Crystal record: Al4C2Si (R-3m)

The starting structure is that of Al4C3 (R-3m), with 1/3 of the C replaced by Si in one ordered arrangement.

How was it computed?
The DFT code relaxed the cell in PBE, with the DFT code's soft PAW datasets, plane waves to 420 eV, Gaussian smearing of 0.1 eV. A copy was also relaxed with the machine-learned potential PET-OMAD-S.

Computing times, on virtual CPUs of a shared Intel Xeon (Granite Rapids) server
Method | k-points | One run
PBE | 13×13×13 | 74 s on 1 CPU
r2SCAN | 13×13×13 | 3.1 min on 1 CPU
PET-OMAD-S | n/a | under 1 s on 1 CPU
One run is the wall time to compute the 7-atom cell from scratch, at fixed geometry with those k-points, plus any analysis of its bands, orbitals and charges, which differs between methods.

The density of states is a broadened average over interpolated bands, and can be 20% or more from the value at the Fermi level itself. PBE: This metal's shear constants change too much with the k-mesh or smearing to give. The formation energy's elemental references include diamond-cubic C.

What does the calculation predict?
Property | PBE | PET-OMAD-S
Formation energy (eV/atom) | 0.004 | 0.024
Volume per atom (Å³) | 14.29 | 14.05
Bulk modulus (GPa) | 117 | 120
Density of states at E_F (states/eV per atom) | 0.23 | n/a
Highest phonon at Γ (cm⁻¹) | 804 | 833

It has no band gap in PBE.

What is known of its stability?
At 0 K, PBE finds no imaginary vibration at the zone centre.

Where are the atoms?
The crystal is trigonal (R-3m). Its primitive cell in fractional coordinates:
a, b, c = 3.554, 3.554, 9.369 Å; α, β, γ = 90°, 100.93°, 120°
C 0.5784 0.7892 0.3676
C 0.4216 0.2108 0.6324
Al 0.7334 0.8667 0.6001
Al 0.2666 0.1333 0.3999
Al 0.4364 0.7182 0.1546
Al 0.5636 0.2818 0.8454
Si 0 0 0